Relaxed structures: Ga7P2AsSb4

One point defect at a time was put into Ga7P2AsSb4: P vacancy (site 2 of 2); P interstitial. The perfect cell has 42 atoms. Its lattice was held, and the atoms relaxed.

A neutral P vacancy (site 2 of 2) in Ga7P2AsSb4 (R3m), 42-atom cell, relaxed in r2SCAN:
41
Lattice="6.2377 -3.6013 0 6.2377 3.6013 0 -2.0792 1.2004 23.7936" pbc="T T T"
Ga 0.01 0.006 0.124
Ga 4.158 -0.012 0.124
Ga 8.306 0.006 0.123
As 0.016 0.007 2.569
As 4.16 -0.017 2.569
As 8.304 0.008 2.568
Ga 2.104 1.213 3.38
Ga 6.217 1.213 3.386
Ga 10.397 1.173 3.38
Sb 10.395 0.858 6.031
Sb 2.375 1.373 6.031
Sb 5.941 1.372 6.037
Ga 2.081 -1.2 6.814
Ga 6.238 -1.202 6.814
P 2.08 -1.2 9.177
P 6.238 -1.201 9.177
Ga 4.159 2.4 9.212
Ga 4.159 -0.071 9.743
Ga 0.062 0.035 9.743
Ga 8.256 0.035 9.742
Sb 0.01 0.006 12.462
Sb 4.158 -0.011 12.462
Sb 8.307 0.006 12.462
Ga 2.096 1.211 13.5
Ga 6.219 1.211 13.5
Ga 10.396 1.18 13.5
Sb 2.08 1.201 16.148
Sb 6.233 1.203 16.148
Sb 10.396 1.199 16.148
Ga 6.239 -1.199 17.153
Ga 4.156 2.402 17.161
Ga 8.316 2.399 17.153
P 6.238 -1.199 19.521
P 4.157 2.402 19.527
P 8.316 2.4 19.521
Ga 0.001 0.001 20.229
Ga 4.158 -0.001 20.229
Ga 8.316 0.001 20.246
Sb 0 0 22.892
Sb 4.158 0 22.892
Sb 8.316 0 22.921

A neutral P vacancy (site 2 of 2) in Ga7P2AsSb4 (R3m), 42-atom cell, relaxed in PBEsol (doubtful: it relaxed to a cell whose proportions differ from the given one's by over 8%):
41
Lattice="6.2174 -3.5896 0 6.2174 3.5896 0 -2.0725 1.1965 23.7221" pbc="T T T"
Ga 0.013 0.008 0.151
Ga 4.144 -0.015 0.151
Ga 8.277 0.007 0.151
As 0.021 0.01 2.601
As 4.147 -0.023 2.601
As 8.273 0.01 2.599
Ga 2.105 1.214 3.416
Ga 6.189 1.213 3.416
Ga 10.364 1.16 3.416
Sb 10.363 0.807 6.071
Sb 2.41 1.391 6.071
Sb 5.887 1.387 6.071
Ga 2.075 -1.196 6.789
Ga 6.219 -1.199 6.789
Ga 4.144 2.393 8.969
P 2.072 -1.196 9.147
P 6.217 -1.197 9.147
Ga 4.145 -0.055 9.671
Ga 0.048 0.028 9.671
Ga 8.242 0.028 9.672
Sb 0.002 0.002 12.382
Sb 4.144 -0.003 12.382
Sb 8.286 0.002 12.383
Ga 2.085 1.205 13.439
Ga 6.202 1.206 13.44
Ga 10.361 1.181 13.439
Sb 4.145 -2.391 16.085
Sb 2.071 1.196 16.085
Sb 6.214 1.198 16.085
Ga 6.218 -1.194 17.106
Ga 4.141 2.395 17.109
Ga 8.288 2.391 17.106
P 6.218 -1.195 19.473
P 4.143 2.394 19.475
P 8.289 2.392 19.473
Ga 0 0.001 20.169
Ga 4.144 0 20.169
Ga 8.289 0.001 20.191
Sb -0.001 0 22.834
Sb 4.144 0 22.834
Sb 8.289 0 22.87

A neutral P interstitial in Ga7P2AsSb4 (R3m), 42-atom cell, relaxed in r2SCAN:
43
Lattice="6.2377 -3.6013 0 6.2377 3.6013 0 -2.0792 1.2004 23.7936" pbc="T T T"
Ga 4.146 0.007 0.101
Ga 8.292 0.02 0.07
Ga 12.45 0.003 0.094
As -0.009 0.031 2.537
As 4.16 0.037 2.543
As 8.306 0.051 2.508
Ga 2.074 1.26 3.237
Ga 4.148 -2.366 3.283
Ga 6.241 1.238 3.323
Sb 4.164 -2.354 5.927
Sb 2.091 1.287 5.855
Sb 6.265 1.25 5.987
Ga 6.251 -1.182 6.897
Ga 2.115 -1.089 6.866
Ga 4.159 2.448 6.894
P 2.187 -0.459 9.114
P 6.138 -1.299 9.244
P 4.163 2.431 9.248
Ga 4.344 0.17 9.95
Ga 8.239 -0.499 9.998
Ga 6.039 3.669 10.047
P 7.676 1.681 10.462
Sb 4.1 -0.096 12.607
Sb 8.279 -0.184 12.712
Sb 6.176 3.542 12.703
Ga 6.183 1.089 13.61
Ga 2.052 1.039 13.722
Ga 10.326 1.12 13.65
Sb 2.033 1.109 16.328
Sb 6.181 1.137 16.25
Sb 10.328 1.146 16.277
Ga 6.18 -1.256 17.245
Ga 4.117 2.345 17.255
Ga 8.25 2.313 17.289
P 6.196 -1.238 19.597
P 4.122 2.364 19.607
P 8.271 2.353 19.63
Ga 4.121 -0.036 20.278
Ga 8.278 -0.042 20.287
Ga 6.197 3.573 20.282
Sb -0.02 0.019 22.923
Sb 4.135 0.001 22.923
Sb 8.292 0 22.929

A neutral P interstitial in Ga7P2AsSb4 (R3m), 42-atom cell, relaxed in PBEsol (doubtful: it relaxed to a cell whose proportions differ from the given one's by over 8%):
43
Lattice="6.2174 -3.5896 0 6.2174 3.5896 0 -2.0725 1.1965 23.7221" pbc="T T T"
Ga 4.13 0.004 0.103
Ga 8.262 0.018 0.068
Ga 12.404 0.003 0.096
As -0.017 0.036 2.535
As 4.144 0.04 2.54
As 8.274 0.052 2.502
Ga 2.063 1.255 3.23
Ga 4.124 -2.354 3.279
Ga 6.219 1.239 3.31
Sb 2.077 1.27 5.843
Sb 4.132 -2.342 5.917
Sb 6.242 1.25 5.961
Ga 6.224 -1.174 6.865
Ga 2.091 -1.09 6.89
Ga 4.139 2.438 6.869
P 2.166 -0.435 9.131
P 6.126 -1.262 9.204
P 4.163 2.435 9.214
Ga 4.346 0.189 9.922
Ga 8.229 -0.485 9.95
Ga 6.027 3.693 9.988
P 7.644 1.681 10.504
Sb 4.088 -0.112 12.559
Sb 6.175 3.514 12.636
Sb 8.267 -0.196 12.658
Ga 6.172 1.07 13.557
Ga 10.311 1.099 13.606
Ga 2.053 1.019 13.683
Sb 6.16 1.128 16.189
Sb 10.295 1.138 16.223
Sb 2.028 1.099 16.28
Ga 6.16 -1.255 17.193
Ga 4.107 2.333 17.205
Ga 8.219 2.296 17.238
P 6.176 -1.235 19.541
P 8.243 2.343 19.576
P 4.108 2.355 19.551
Ga 4.107 -0.038 20.209
Ga 8.25 -0.045 20.219
Ga 6.175 3.56 20.215
Sb -0.024 0.02 22.85
Sb 4.118 -0.001 22.846
Sb 8.262 -0.002 22.854
